Relaxed structures: LiAgB2S4

In LiAgB2S4, every S atom was replaced by O, Se or Te. Each began in the structure of LiAgB2S4, and the atoms and the lattice relaxed within its symmetry.

LiAgB2S4 (I-4), relaxed in optB86b-vdW (VASP):
{"group": "I-4", "cell": {"a": 5.423, "c": 8.395}, "sites": [["Ag", "2c", 0, 0.5, 0.25], ["B", "2b", 0, 0, 0.5], ["B", "2d", 0, 0.5, 0.75], ["Li", "2a", 0, 0, 0], ["S", "8g", 0.17, 0.744, 0.6203]]}

LiAgB2S4 (I-4), relaxed in vdW-DF3-opt1 (Quantum ESPRESSO):
{"group": "I-4", "cell": {"a": 5.386, "c": 8.443}, "sites": [["Ag", "2c", 0, 0.5, 0.25], ["B", "2b", 0, 0, 0.5], ["B", "2d", 0, 0.5, 0.75], ["Li", "2a", 0, 0, 0], ["S", "8g", 0.1718, 0.7442, 0.6204]]}

LiAgB2S4 (I-4), relaxed in revTPSS (VASP):
{"group": "I-4", "cell": {"a": 5.446, "c": 8.292}, "sites": [["Ag", "2c", 0, 0.5, 0.25], ["B", "2b", 0, 0, 0.5], ["B", "2d", 0, 0.5, 0.75], ["Li", "2a", 0, 0, 0], ["S", "8g", 0.1684, 0.7438, 0.6201]]}

LiAgB2O4 (I-4), relaxed in PBEsol (our DFT code):
{"group": "I-4", "cell": {"a": 4.488, "c": 6.713}, "sites": [["Ag", "2c", 0, 0.5, 0.25], ["B", "2b", 0, 0, 0.5], ["B", "2d", 0, 0.5, 0.75], ["Li", "2a", 0, 0, 0], ["O", "8g", 0.1173, 0.7429, 0.6203]]}

LiAgB2O4 (I-4), relaxed in r2SCAN (our DFT code):
{"group": "I-4", "cell": {"a": 4.508, "c": 6.698}, "sites": [["Ag", "2c", 0, 0.5, 0.25], ["B", "2b", 0, 0, 0.5], ["B", "2d", 0, 0.5, 0.75], ["Li", "2a", 0, 0, 0], ["O", "8g", 0.1142, 0.743, 0.6203]]}

LiAgB2O4 (I-4), relaxed in optB86b-vdW (VASP):
{"group": "I-4", "cell": {"a": 4.516, "c": 6.735}, "sites": [["Ag", "2c", 0, 0.5, 0.25], ["B", "2b", 0, 0, 0.5], ["B", "2d", 0, 0.5, 0.75], ["Li", "2a", 0, 0, 0], ["O", "8g", 0.117, 0.7427, 0.6201]]}

LiAgB2O4 (I-4), relaxed in vdW-DF3-opt1 (Quantum ESPRESSO):
{"group": "I-4", "cell": {"a": 4.49, "c": 6.719}, "sites": [["Ag", "2c", 0, 0.5, 0.25], ["B", "2b", 0, 0, 0.5], ["B", "2d", 0, 0.5, 0.75], ["Li", "2a", 0, 0, 0], ["O", "8g", 0.1181, 0.7426, 0.6201]]}

LiAgB2O4 (I-4), relaxed in revTPSS (VASP):
{"group": "I-4", "cell": {"a": 4.517, "c": 6.707}, "sites": [["Ag", "2c", 0, 0.5, 0.25], ["B", "2b", 0, 0, 0.5], ["B", "2d", 0, 0.5, 0.75], ["Li", "2a", 0, 0, 0], ["O", "8g", 0.1171, 0.742, 0.6196]]}

LiAgB2Se4 (I-4), relaxed in PBEsol (our DFT code):
{"group": "I-4", "cell": {"a": 5.662, "c": 8.992}, "sites": [["Ag", "2c", 0, 0.5, 0.25], ["B", "2b", 0, 0, 0.5], ["B", "2d", 0, 0.5, 0.75], ["Li", "2a", 0, 0, 0], ["Se", "8g", 0.1788, 0.7449, 0.6206]]}

LiAgB2Se4 (I-4), relaxed in r2SCAN (our DFT code):
{"group": "I-4", "cell": {"a": 5.733, "c": 9.004}, "sites": [["Ag", "2c", 0, 0.5, 0.25], ["B", "2b", 0, 0, 0.5], ["B", "2d", 0, 0.5, 0.75], ["Li", "2a", 0, 0, 0], ["Se", "8g", 0.176, 0.7447, 0.6208]]}

LiAgB2Se4 (I-4), relaxed in optB86b-vdW (VASP):
{"group": "I-4", "cell": {"a": 5.737, "c": 8.993}, "sites": [["Ag", "2c", 0, 0.5, 0.25], ["B", "2b", 0, 0, 0.5], ["B", "2d", 0, 0.5, 0.75], ["Li", "2a", 0, 0, 0], ["Se", "8g", 0.1783, 0.7441, 0.6202]]}

LiAgB2Se4 (I-4), relaxed in vdW-DF3-opt1 (Quantum ESPRESSO):
{"group": "I-4", "cell": {"a": 5.663, "c": 9.008}, "sites": [["Ag", "2c", 0, 0.5, 0.25], ["B", "2b", 0, 0, 0.5], ["B", "2d", 0, 0.5, 0.75], ["Li", "2a", 0, 0, 0], ["Se", "8g", 0.1791, 0.7443, 0.6204]]}

LiAgB2Se4 (I-4), relaxed in revTPSS (VASP):
{"group": "I-4", "cell": {"a": 5.748, "c": 8.848}, "sites": [["Ag", "2c", 0, 0.5, 0.25], ["B", "2b", 0, 0, 0.5], ["B", "2d", 0, 0.5, 0.75], ["Li", "2a", 0, 0, 0], ["Se", "8g", 0.1764, 0.7444, 0.6203]]}

LiAgB2Te4 (I-4), relaxed in PBEsol (our DFT code):
{"group": "I-4", "cell": {"a": 6.04, "c": 10.119}, "sites": [["Ag", "2c", 0, 0.5, 0.25], ["B", "2b", 0, 0, 0.5], ["B", "2d", 0, 0.5, 0.75], ["Li", "2a", 0, 0, 0], ["Te", "8g", 0.19, 0.7467, 0.6219]]}

LiAgB2Te4 (I-4), relaxed in r2SCAN (our DFT code):
{"group": "I-4", "cell": {"a": 6.132, "c": 10.157}, "sites": [["Ag", "2c", 0, 0.5, 0.25], ["B", "2b", 0, 0, 0.5], ["B", "2d", 0, 0.5, 0.75], ["Li", "2a", 0, 0, 0], ["Te", "8g", 0.1873, 0.7468, 0.6221]]}

LiAgB2Te4 (I-4), relaxed in optB86b-vdW (VASP):
{"group": "I-4", "cell": {"a": 6.125, "c": 10.119}, "sites": [["Ag", "2c", 0, 0.5, 0.25], ["B", "2b", 0, 0, 0.5], ["B", "2d", 0, 0.5, 0.75], ["Li", "2a", 0, 0, 0], ["Te", "8g", 0.1896, 0.7462, 0.6216]]}

LiAgB2Te4 (I-4), relaxed in vdW-DF3-opt1 (Quantum ESPRESSO):
{"group": "I-4", "cell": {"a": 6.06, "c": 10.161}, "sites": [["Ag", "2c", 0, 0.5, 0.25], ["B", "2b", 0, 0, 0.5], ["B", "2d", 0, 0.5, 0.75], ["Li", "2a", 0, 0, 0], ["Te", "8g", 0.1906, 0.7463, 0.6217]]}

LiAgB2Te4 (I-4), relaxed in revTPSS (VASP):
{"group": "I-4", "cell": {"a": 6.135, "c": 9.957}, "sites": [["Ag", "2c", 0, 0.5, 0.25], ["B", "2b", 0, 0, 0.5], ["B", "2d", 0, 0.5, 0.75], ["Li", "2a", 0, 0, 0], ["Te", "8g", 0.1876, 0.747, 0.622]]}

LiAgB2Se4 (I-4), held on the lattice of LiAgB2S4, relaxed in HSE06 (our DFT code):
{"group": "I-4", "cell": {"a": 5.415, "c": 8.428}, "sites": [["Ag", "2c", 0, 0.5, 0.25], ["B", "2b", 0, 0, 0.5], ["B", "2d", 0, 0.5, 0.75], ["Li", "2a", 0, 0, 0], ["Se", "8g", 0.1855, 0.7383, 0.6164]]}

LiAgB2Se4 (I-4), held on the lattice of LiAgB2S4, relaxed in PBEsol (our DFT code):
{"group": "I-4", "cell": {"a": 5.361, "c": 8.418}, "sites": [["Ag", "2c", 0, 0.5, 0.25], ["B", "2b", 0, 0, 0.5], ["B", "2d", 0, 0.5, 0.75], ["Li", "2a", 0, 0, 0], ["Se", "8g", 0.1887, 0.7379, 0.616]]}

LiAgB2Se4 (I-4), held on the lattice of LiAgB2S4, relaxed in r2SCAN (our DFT code):
{"group": "I-4", "cell": {"a": 5.432, "c": 8.416}, "sites": [["Ag", "2c", 0, 0.5, 0.25], ["B", "2b", 0, 0, 0.5], ["B", "2d", 0, 0.5, 0.75], ["Li", "2a", 0, 0, 0], ["Se", "8g", 0.1861, 0.7385, 0.6166]]}

LiAgB2Se4 (I-4), held on the lattice of LiAgB2S4, relaxed in optB86b-vdW (VASP):
{"group": "I-4", "cell": {"a": 5.423, "c": 8.395}, "sites": [["Ag", "2c", 0, 0.5, 0.25], ["B", "2b", 0, 0, 0.5], ["B", "2d", 0, 0.5, 0.75], ["Li", "2a", 0, 0, 0], ["Se", "8g", 0.1882, 0.7376, 0.6158]]}

LiAgB2Se4 (I-4), held on the lattice of LiAgB2S4, relaxed in vdW-DF3-opt1 (Quantum ESPRESSO):
{"group": "I-4", "cell": {"a": 5.386, "c": 8.441}, "sites": [["Ag", "2c", 0, 0.5, 0.25], ["B", "2b", 0, 0, 0.5], ["B", "2d", 0, 0.5, 0.75], ["Li", "2a", 0, 0, 0], ["Se", "8g", 0.1879, 0.7382, 0.6163]]}

LiAgB2Se4 (I-4), held on the lattice of LiAgB2S4, relaxed in revTPSS (VASP):
{"group": "I-4", "cell": {"a": 5.446, "c": 8.291}, "sites": [["Ag", "2c", 0, 0.5, 0.25], ["B", "2b", 0, 0, 0.5], ["B", "2d", 0, 0.5, 0.75], ["Li", "2a", 0, 0, 0], ["Se", "8g", 0.1865, 0.7381, 0.6159]]}
